Tetragonal Ba2ZrGeO6 from first principles

This crystal was derived from Ba2ZrSnO6 (P4/mmm; itself made from BaZrO3 by substitution) by replacing Sn by Ge.

Method
We optimised the atoms and lattice with plane-wave HSE06 in our DFT code, keeping the symmetry. For comparison we relaxed it with r2SCAN (our DFT code) and the machine-learned potential MACE-MPA-0.

Computing times, on virtual CPUs of a shared AMD EPYC server
Method | k-points | One run
HSE06 (our DFT code) | 6×6×3 | 41 s on 2 CPUs
HSE06 (VASP) | 4×4×2 | not given
r2SCAN (our DFT code) | 6×6×3 | 37 s on 1 CPU
rSCAN (GPAW) | 6×6×3 | not given
B1WC (VASP) | 3×3×2 | not given
MACE-MPA-0 | n/a | under 1 s on 1 CPU
One run is the wall time to compute the 10-atom cell from scratch, at fixed geometry with those k-points, plus any analysis of its bands, orbitals and charges, which differs between methods. Semilocal runs correct the energies, forces and stresses of HSE06 (VASP) for a coarse k-mesh, and a single run's time leaves them out.

A machine-learned potential finds that this structure, once disturbed, distorts and gains at least 15 meV per atom.

Structure
The crystal is tetragonal (P4/mmm). Its primitive cell in JSON:
{"lattice_angstrom": [[4.1033, 0.0, 0.0], [0.0, 4.1033, 0.0], [0.0, 0.0, 7.9417]], "species": ["O", "O", "O", "O", "O", "O", "Zr", "Ge", "Ba", "Ba"], "fractional": [[0.5, 0.5, 0.7687], [0.5, 0.0, 0.5], [0.0, 0.5, 0.5], [0.5, 0.5, 0.2313], [0.5, 0.0, 0.0], [0.0, 0.5, 0.0], [0.5, 0.5, 0.5], [0.5, 0.5, 0.0], [0.0, 0.0, 0.7649], [0.0, 0.0, 0.2351]]}

Properties
Property | Method and value
Band gap (eV) | HSE06 gives 3.47, r2SCAN gives 2.33
Formation energy (eV/atom) | HSE06 gives −2.788, r2SCAN gives −2.964, MACE-MPA-0 gives −2.801
Volume per atom (Å³) | HSE06 gives 13.37, r2SCAN gives 13.50, MACE-MPA-0 gives 14.08
Bulk modulus (GPa) | MACE-MPA-0 gives 144

In HSE06 the gap is indirect; the valence edge is mainly O p. The force field rigid-ion Morse disagrees on the bulk modulus, giving 182 GPa.

Stability
At 0 K, PBEsol in our DFT code finds it unstable, with imaginary vibration at the zone centre (down to 143i cm⁻¹).